Crystal record: GeSiAs2Cl2 (C2)

The starting structure is that of GeS2 (I-42d), with S replaced by equal parts of As and Cl and half of the Ge replaced by Si in one ordered arrangement.

Quantum ESPRESSO relaxed the cell in PBE+D3(BJ), with GBRV 1.5 ultrasoft PBE pseudopotentials, cutoffs of 40 Ry for the orbitals and 320 Ry for the density, and Gaussian smearing of 0.02 eV. That geometry also served for the hybrid HSE06@PBE (GPAW).

Computing times, on virtual CPUs of a shared server
Method | k-points | One run
PBE+D3(BJ) (Quantum ESPRESSO) | 5×5×7 | not given
GLLB-SC (GPAW) | 5×5×7 | 60 s on 2 CPUs
HSE06@PBE (GPAW) | 3×3×4 | 78 s on 2 CPUs
One run is the wall time to compute the 6-atom cell from scratch, at fixed geometry with those k-points, plus any analysis of its bands, orbitals and charges, which differs between methods.

The HSE06@PBE k-mesh misses a band edge, which was reached by a step of 0.11 eV along the PBE+D3(BJ) bands.

The crystal is monoclinic (C2). Its primitive cell in JSON:
{"lattice_angstrom": [[-6.7613, -0.1674, -0.023], [2.396, -6.3247, -0.023], [1.7578, 2.6143, 4.0971]], "species": ["Si", "Cl", "Cl", "Ge", "As", "As"], "fractional": [[0.9799, 0.0201, 0.0], [0.9028, 0.7086, 0.0376], [0.2914, 0.0972, 0.9624], [0.3814, 0.6186, 0.5], [0.6496, 0.9551, 0.5441], [0.0449, 0.3504, 0.4559]]}

Band gap (eV): PBE+D3(BJ) gives 0.91, HSE06@PBE gives 1.52
Formation energy (eV/atom): PBE+D3(BJ) gives −0.150
Volume per atom (Å³): PBE+D3(BJ) gives 29.34
Harmonic-mean electron mass (m_e): PBE+D3(BJ) gives 0.595

In PBE+D3(BJ) the gap is indirect; the valence edge is mainly As p; the conduction edge is mainly As p and Ge p. GLLB-SC in the program GPAW disagrees on the harmonic-mean electron mass, giving 0.880 m_e. LDA in the program VASP disagrees on the volume per atom, giving 26.53 Å³. The machine-learned potential PET-MAD-S 1.6+D3(BJ) has no result, as it relaxes the parent to another structure.

At 0 K, local-orbital PBE+D3 in the program CP2K finds it unstable, with imaginary vibration at the zone centre (down to 27i cm⁻¹).